Relaxed structures: SbNiSe3

In SbNiSe3 at 4.5 GPa, every Sb atom was replaced by P, As or Bi. Each began in the structure of SbNiSe3, and the atoms and the lattice relaxed at 4.5 GPa within its symmetry.

SbNiSe3 (C2/m), at 4.5 GPa, relaxed in rVV10 (VASP):
{"group": "C2/m", "cell": {"a": 6.713, "b": 11.31, "c": 6.261, "beta": 112.84}, "sites": [["Ni", "4g", 0, 0.3265, 0], ["Sb", "4i", 0.1083, 0, 0.2586], ["Se", "4i", 0.1731, 0.5, 0.2367], ["Se", "8j", 0.1901, 0.2889, 0.7477]]}

SbNiSe3 (C2/m), at 4.5 GPa, relaxed in r2SCAN+rVV10 (our DFT code):
{"group": "C2/m", "cell": {"a": 6.664, "b": 10.988, "c": 6.04, "beta": 110.07}, "sites": [["Ni", "4g", 0, 0.325, 0], ["Sb", "4i", 0.0867, 0, 0.2544], ["Se", "4i", 0.149, 0.5, 0.2279], ["Se", "8j", 0.2069, 0.2918, 0.7523]]}

SbNiSe3 (C2/m), at 4.5 GPa, relaxed in LDA (CP2K):
{"group": "C2/m", "cell": {"a": 6.531, "b": 10.924, "c": 6.046, "beta": 112.57}, "sites": [["Ni", "4g", 0, 0.3259, 0], ["Sb", "4i", 0.106, 0, 0.2586], ["Se", "4i", 0.169, 0.5, 0.2328], ["Se", "8j", 0.1887, 0.2868, 0.7463]]}

PNiSe3 (C2/m), at 4.5 GPa, relaxed in rVV10 (VASP):
{"group": "C2/m", "cell": {"a": 6.123, "b": 10.642, "c": 6.342, "beta": 108.17}, "sites": [["Ni", "4g", 0, 0.3333, 0], ["P", "4i", 0.061, 0, 0.1852], ["Se", "4i", 0.219, 0.5, 0.2564], ["Se", "8j", 0.2348, 0.3187, 0.7461]]}

PNiSe3 (C2/m), at 4.5 GPa, relaxed in r2SCAN+rVV10 (our DFT code):
{"group": "C2/m", "cell": {"a": 5.994, "b": 10.424, "c": 6.314, "beta": 107.85}, "sites": [["Ni", "4g", 0, 0.3337, 0], ["P", "4i", 0.0607, 0, 0.1829], ["Se", "4i", 0.2221, 0.5, 0.2538], ["Se", "8j", 0.237, 0.3202, 0.7494]]}

PNiSe3 (C2/m), at 4.5 GPa, relaxed in LDA (CP2K):
{"group": "C2/m", "cell": {"a": 5.961, "b": 10.347, "c": 6.085, "beta": 108.43}, "sites": [["Ni", "4g", 0, 0.3332, 0], ["P", "4i", 0.0624, 0, 0.1903], ["Se", "4i", 0.2116, 0.5, 0.2575], ["Se", "8j", 0.2317, 0.3152, 0.7462]]}

AsNiSe3 (C2/m), at 4.5 GPa, relaxed in rVV10 (VASP) (doubtful):
{"group": "C2/m", "cell": {"a": 6.56, "b": 11.031, "c": 6.021, "beta": 110.34}, "sites": [["As", "4i", 0.0744, 0, 0.2295], ["Ni", "4g", 0, 0.3296, 0], ["Se", "4i", 0.1712, 0.5, 0.2486], ["Se", "8j", 0.2145, 0.2995, 0.7489]]}

AsNiSe3 (C2/m), at 4.5 GPa, relaxed in r2SCAN+rVV10 (our DFT code):
{"group": "C2/m", "cell": {"a": 6.588, "b": 10.6, "c": 5.906, "beta": 110.22}, "sites": [["As", "4i", 0.0719, 0, 0.2269], ["Ni", "4g", 0, 0.3287, 0], ["Se", "4i", 0.1632, 0.5, 0.2502], ["Se", "8j", 0.2179, 0.3041, 0.7548]]}

AsNiSe3 (C2/m), at 4.5 GPa, relaxed in LDA (CP2K):
{"group": "C2/m", "cell": {"a": 6.38, "b": 10.697, "c": 5.794, "beta": 111.07}, "sites": [["As", "4i", 0.078, 0, 0.2341], ["Ni", "4g", 0, 0.3288, 0], ["Se", "4i", 0.1736, 0.5, 0.2495], ["Se", "8j", 0.2098, 0.2989, 0.7461]]}

BiNiSe3 (C2/m), at 4.5 GPa, relaxed in rVV10 (VASP) (doubtful):
{"group": "C2/m", "cell": {"a": 6.856, "b": 11.42, "c": 6.3, "beta": 113.66}, "sites": [["Bi", "4i", 0.1365, 0, 0.2767], ["Ni", "4g", 0, 0.3244, 0], ["Se", "4i", 0.1818, 0.5, 0.2234], ["Se", "8j", 0.1768, 0.2811, 0.7468]]}

BiNiSe3 (C2/m), at 4.5 GPa, relaxed in r2SCAN+rVV10 (our DFT code):
{"group": "C2/m", "cell": {"a": 6.682, "b": 11.218, "c": 6.07, "beta": 109.6}, "sites": [["Bi", "4i", 0.0962, 0, 0.2664], ["Ni", "4g", 0, 0.3238, 0], ["Se", "4i", 0.1425, 0.5, 0.2172], ["Se", "8j", 0.2026, 0.2845, 0.7536]]}

BiNiSe3 (C2/m), at 4.5 GPa, relaxed in LDA (CP2K):
{"group": "C2/m", "cell": {"a": 6.675, "b": 11.028, "c": 6.115, "beta": 113.94}, "sites": [["Bi", "4i", 0.1374, 0, 0.2747], ["Ni", "4g", 0, 0.325, 0], ["Se", "4i", 0.182, 0.5, 0.2191], ["Se", "8j", 0.1735, 0.2782, 0.7465]]}
